Relaxed structures: Ni

Films of Ni with (001) faces were cut to different thicknesses. Each has the bulk's composition, and bare surfaces. The in-plane lattice was held at the bulk's, and all atoms relaxed.

The (001) surface of Ni (Fm-3m), 10.4 Å film, spin-polarized, relaxed in PBEsol (VASP):
6
Lattice="2.4475 0 0 0 2.4475 0 0 0 21.6567" pbc="T T F"
Ni 1.224 1.224 6.549
Ni 0 0 8.217
Ni 1.224 1.224 9.96
Ni 0 0 11.696
Ni 1.224 1.224 13.439
Ni 0 0 15.108

The (001) surface of Ni (Fm-3m), 13.9 Å film, spin-polarized, relaxed in PBEsol (VASP):
8
Lattice="2.4475 0 0 0 2.4475 0 0 0 25.1194" pbc="T T F"
Ni 1.224 1.224 6.549
Ni 0 0 8.219
Ni 1.224 1.224 9.962
Ni 0 0 11.694
Ni 1.224 1.224 13.426
Ni 0 0 15.158
Ni 1.224 1.224 16.901
Ni 0 0 18.571
